Relaxed structures: GaAlO3

Shear strain was applied to GaAlO3 between [001] and [010]. The strain is the decrease of the right angle between them, in hundredths of a radian. Indices refer to the conventional cell of the ordered crystal (C2/m). Only the atoms relaxed in the strained cells.

GaAlO3 (C2/m), +2.25% shear strain between [001] and [010], relaxed in LDA (VASP):
{"group": "P-1", "cell": {"a": 2.939, "b": 5.684, "c": 6.127, "alpha": 103.46, "beta": 103.56, "gamma": 91.29}, "sites": [["Al", "2i", 0.3394, 0.6814, 0.6796], ["Ga", "2i", 0.0889, 0.7973, 0.1839], ["O", "2i", 0.1609, 0.1177, 0.3328], ["O", "2i", 0.1769, 0.5597, 0.3495], ["O", "2i", 0.4956, 0.7414, 0.9976]]}

GaAlO3 (C2/m), +4.5% shear strain between [001] and [010], relaxed in LDA (VASP):
{"group": "P-1", "cell": {"a": 2.94, "b": 5.685, "c": 6.119, "alpha": 103.16, "beta": 103.27, "gamma": 92.58}, "sites": [["Al", "2i", 0.3389, 0.6817, 0.6795], ["Ga", "2i", 0.0857, 0.797, 0.1836], ["O", "2i", 0.1552, 0.1174, 0.3323], ["O", "2i", 0.1792, 0.5602, 0.3498], ["O", "2i", 0.4922, 0.741, 0.9973]]}

GaAlO3 (C2/m), +6.75% shear strain between [001] and [010], relaxed in LDA (VASP):
{"group": "P-1", "cell": {"a": 2.941, "b": 5.687, "c": 6.111, "alpha": 102.87, "beta": 102.97, "gamma": 93.87}, "sites": [["Al", "2i", 0.338, 0.6824, 0.6793], ["Ga", "2i", 0.082, 0.7964, 0.183], ["O", "2i", 0.1494, 0.1167, 0.3315], ["O", "2i", 0.1814, 0.561, 0.3502], ["O", "2i", 0.4884, 0.7403, 0.9968]]}
